Crystal record: Hf2TaMoS4Se4 (C2/m)

Hf2TaMoS4Se4 was derived from HfTaS2Se2 (P2/m; itself made from HfSe2 by substitution) by replacing 50% of the Ta by V in an ordered pattern, then replacing V by Mo.

Method
The geometry is from r2SCAN+D3(BJ) (our DFT code, 500 eV cutoff) under symmetry constraints. Values from the hybrid HSE06+D3(BJ) (our DFT code) follow a separate relaxation.

Computing times, on virtual CPUs of a shared AMD EPYC server
Method | k-points | One run
r2SCAN+D3(BJ) (our DFT code) | 5×5×5 | 1.9 min on 2 CPUs
r2SCAN+rVV10 (our DFT code) | 5×5×5 | 72 s on 2 CPUs
HISS (our DFT code) | 3×3×3 | 85 s on 4 CPUs
HSE06+D3(BJ) (our DFT code) | 5×5×5 | 89 s on 12 CPUs
PBEsol+DMFT (w2dynamics) | 6×6×6 | not given
One run is the wall time to compute the 12-atom cell from scratch, at fixed geometry with those k-points, plus any analysis of its bands, orbitals and charges, which differs between methods. DMFT's k-points and times are for primitive cells, which can have fewer atoms, and one run covers its bands and all the iterations of its loop.

r2SCAN+D3(BJ) tends to overstate a metal's moments. The formation energy's elemental references include the S8 molecule. HSE06+D3(BJ) (our DFT code): In tests on layered crystals, this functional made a layer's own lattice about 1% too small, and put the layers about 3% too close. HSE06+D3(BJ) tends to make a metal's bands too wide and its moments too large, so a GGA is often nearer to measurement. Bulk Hf2TaMoS4Se4 was computed with parallel spins. At its relaxed geometry under rVV10, the lower of two antiparallel starts ends about 60 meV per magnetic atom lower, so the moment, gap and stability given are not the ground state's. That test may not hold for r2SCAN+D3(BJ), which finds much larger moments.

Structure
The crystal is monoclinic (C2/m). Its primitive cell in extended XYZ format, in Å:
12
Lattice="-6.0439 3.5875 -0.0476 6.0439 3.5875 0.0476 -0.0482 -3.5875 -6.2108" pbc="T T T"
S -1.419 0.037 -2.1
S -1.419 3.551 -2.1
S 1.371 3.551 -4.11
S 1.371 0.037 -4.11
Se 1.611 5.381 -1.068
Se 1.62 1.794 -1.095
Se -1.669 1.794 -5.116
Se -1.659 -1.794 -5.143
Hf 0 0 0
Hf 0 3.588 0
Mo -0.024 -1.794 -3.105
Ta -0.024 1.794 -3.105

Properties
Property | r2SCAN+D3(BJ) | HSE06+D3(BJ)
Formation energy (eV/atom) | −1.254 | −1.234
Spin moment per atom (μB) | 0.23 | 0.24
Volume per atom (Å³) | 22.44 | 21.09

It has no band gap in r2SCAN+D3(BJ). It has none in HSE06+D3(BJ) either. LDA in the program VASP disagrees on the spin moment per atom, giving 0.00 μB. PBEsol+SOC in the program VASP disagrees on the spin moment per atom, giving 0.00 μB. Dynamical mean-field theory (PBEsol+DMFT in w2dynamics; U = 3.2 eV and J = 0.53 eV on Mo d; a static U of 3 eV on S p and 3 eV on Se p) describes the paramagnet at 600 K. Such results depend on U and J, and some true Mott insulators stay metals. The paramagnet is a bad metal, in which d electrons of Mo scatter too strongly to form quasiparticles, so it has no mass enhancement. It has unscreened d moments of up to 2.2 μB.

Stability
At 0 K, r2SCAN+D3(BJ) finds it unstable in this magnetic order.